Relaxed structures: In4Te2SeS

In In4Te2SeS, every In atom was replaced by Al or Ga. Each began in the structure of In4Te2SeS, and the atoms and the lattice relaxed within its symmetry.

In4Te2SeS (Pm), relaxed in PBE (GPAW):
{"group": "Pm", "cell": {"a": 5.072, "b": 4.289, "c": 11.263, "beta": 90.81}, "sites": [["In", "1a", 0.092, 0, 0.8921], ["In", "1a", 0.8861, 0, 0.1282], ["In", "1b", 0.3643, 0.5, 0.3756], ["In", "1b", 0.5866, 0.5, 0.6089], ["S", "1a", 0.077, 0, 0.3382], ["Se", "1b", 0.5631, 0.5, 0.1583], ["Te", "1a", 0.9631, 0, 0.6422], ["Te", "1b", 0.4679, 0.5, 0.8565]]}
